Computed properties of YZnIn2 (P4/mmm)

This crystal was derived from ScZnIn2 (P4/mmm) by replacing Sc by Y.

How was it computed?
Structure relaxed by r2SCAN in our DFT code. Relaxed separately: PBEsol (our DFT code).

Computing times, on virtual CPUs of a shared AMD EPYC server
Method | k-points | One run
r2SCAN (our DFT code) | 8×8×9 | 28 s on 1 CPU
PBEsol (our DFT code) | 8×8×9 | 11 s on 1 CPU
TPSS (VASP) | 8×8×9 | not given
HISS (our DFT code) | 7×7×7 | 52 s on 2 CPUs
HSE06 (our DFT code) | 7×7×7 | 42 s on 2 CPUs
One run is the wall time to compute the 4-atom cell from scratch, at fixed geometry with those k-points, plus any analysis of its bands, orbitals and charges, which differs between methods.

The plasma energy is the unscreened one, from the bands' slopes on the Fermi surface, which was sampled on a fine grid of its own, and not on the k-mesh. It is not the plasmon's energy, which is shifted by transitions between bands. Among metals that have been measured, Drude fits to optical data mostly come within 10% of such values for simple and noble metals. They are up to about 40% lower for transition metals and their compounds, and lower still for strongly correlated ones. The mean over directions is a root mean square. The product ρλ of resistivity and mean free path follows from the Fermi surface alone, which was sampled on a fine grid of its own, and not on the k-mesh. It assumes one mean free path λ for all electrons, and gives neither ρ nor λ by itself. The smaller it is, the less resistivity a thin film's or wire's surfaces add. As a guide to real films it is rough: among metals that have been measured, fits to resistivity against thickness match it for some, and are larger for most, at times tenfold. The mean over directions is a harmonic one.

What does the calculation predict?
Property | r2SCAN | PBEsol
Formation energy (eV/atom) | −0.465 | −0.426
Volume per atom (Å³) | 22.37 | 21.68
Drude plasma energy (mean over directions), in eV | 5.39 | 5.26
Resistivity times mean free path, ρλ (mean over directions), in 10⁻¹⁶ Ω m² | 16.5 | 16.0

It has no band gap in r2SCAN, and the states at the Fermi level are mainly Y d and In p. It has none in HISS or HSE06 either.

What is known of its stability?
At 0 K, PBEsol finds an imaginary vibration in a supercell of 864 atoms, which may only come from too few k-points, though local-orbital PBEsol in the program SIESTA finds no imaginary vibration at the zone centre.

Where are the atoms?
The crystal is tetragonal (P4/mmm). Its primitive cell in extended XYZ format, in Å:
4
Lattice="4.4714 0 0 0 4.4714 0 0 0 4.4755" pbc="T T T"
Y 0 0 0
Zn 2.236 2.236 0
In 0 2.236 2.238
In 2.236 0 2.238